SrMn4AlO7 (Cmc21)

The starting structure is that of BaCo4InO7 (P63mc), with Co replaced by Mn, In replaced by Al, and Ba replaced by Sr.

VASP relaxed the atoms and the lattice in PBE+U, with PBE PAW potentials (O, Al, Mn_pv, Sr_sv), a 520 eV cutoff, Gaussian smearing of 0.05 eV, U = 3.9 eV on Mn d and 4×4×2 k-points along the computed cell's own vectors. r2SCAN was run once at that geometry, with no U, from the same starting spins. The spins are collinear and spin–orbit coupling is left out, so no moment has an orbital part. An atom's moment is the part within a sphere round it, so the atoms' moments needn't add up to the cell's. In a test, such moments on V to Ni lay typically 0.2 to 0.4 μB from measured ordered moments. In a test, a search of spin orders like the one below ended with antiparallel spins for three in four known antiferromagnets, and with parallel ones for seven in eight ferromagnets.

Computing times, on virtual CPUs of a shared Intel Xeon server
Method | k-points | Work | Runs | Total CPU time
PBE+U (VASP) | 4×4×2 | 1 cell of 26 atoms, relaxed | 36 | 17 h
r2SCAN (VASP) | 4×4×2 | 1 cell of 26 atoms, fixed geometry | 1 | 85 min
A total includes any relaxation, mostly from another method's geometry, and further runs for band edges, spin states, other properties or references, whose cells and meshes can differ.

A machine-learned potential finds that the relaxed structure, once disturbed, distorts and gains about 77 meV per atom or more. The PBE+U formation energy is against the pure elements, each relaxed by the same method but with no U on Mn. It includes the fitted corrections of Wang et al. (2021) that the Materials Project uses: −0.687 eV for each O and −1.668 eV for each Mn. In a test on known compounds, such values lay typically 0.05 eV per atom from measured enthalpies, and over 0.18 in one case of ten. It doesn't show whether the crystal is stable against other compounds.

The crystal is orthorhombic (Cmc21). Its 26-atom cell in extended XYZ format, in Å:
26
Lattice="6.6262 0.3657 0 -2.9964 5.1899 0 0 0 9.8199" pbc="T T T"
O 0.547 2.121 4.813
O 4.516 0.952 9.723
O 1.631 0.941 9.561
O 1.999 4.614 4.651
O -0.886 4.603 4.813
O 3.083 3.435 9.723
O 3.538 5.503 2.16
O 0.092 0.053 7.07
O 3.417 0.512 7.339
O 1.477 2.852 2.429
O 4.48 2.587 3.069
O -0.85 2.969 7.979
O 0.212 5.043 2.429
O 2.152 2.703 7.339
Al 0.571 3.789 3.808
Al 3.059 1.766 8.718
Mn 0.317 2.024 6.778
Mn 4.715 1.103 1.868
Mn 1.664 0.961 1.798
Mn 1.965 4.595 6.708
Mn -1.085 4.452 6.778
Mn 3.313 3.531 1.868
Mn 3.475 5.466 9.204
Mn 0.155 0.09 4.294
Sr 0.518 3.759 0.071
Sr 3.112 1.796 4.981

Spin moments in μB, in the same order of atoms:
PBE+U: 0.02 0.02 0.06 0.06 0.02 0.02 0.05 0.05 0.00 0.00 0.05 0.05 0.00 0.00 0.00 0.00 −4.16 −4.16 4.47 4.47 −4.16 −4.16 4.57 4.57 −0.01 −0.01
r2SCAN: 0.00 0.00 0.10 0.10 0.00 0.00 0.04 0.04 −0.01 −0.01 −0.03 −0.03 −0.01 −0.01 0.00 0.00 −3.96 −3.96 4.31 4.31 −3.96 −3.96 4.46 4.46 −0.01 −0.01

Property | Method and value
Net spin moment of the 26-atom cell | PBE+U gives 2.00 μB, r2SCAN gives 2.00 μB
Formation energy | PBE+U gives −2.309 eV/atom
Volume | PBE+U gives 13.40 Å³ per atom

In PBE+U the state given has antiparallel spins that don't cancel, and a gap at the computed k-points. Its spins started with sizes of 5 μB on Mn. The crystal was first relaxed from a start with parallel spins, and two other patterns of signs were then tried at that geometry. The lower lay 87 meV per atom of Mn below the first state, so it was relaxed in its turn and is the one given. The first had parallel spins, with a net moment of 38.00 μB for this cell. An order that wasn't tried may lie lower. The relaxation kept the symmetry of the atoms and their starting spins. Any distortions of under 0.02 Å were then averaged out. The crystal started in the space group P63mc and ended in Cmc21. That change may belong to this one state at 0 K, and need not be seen in a sample.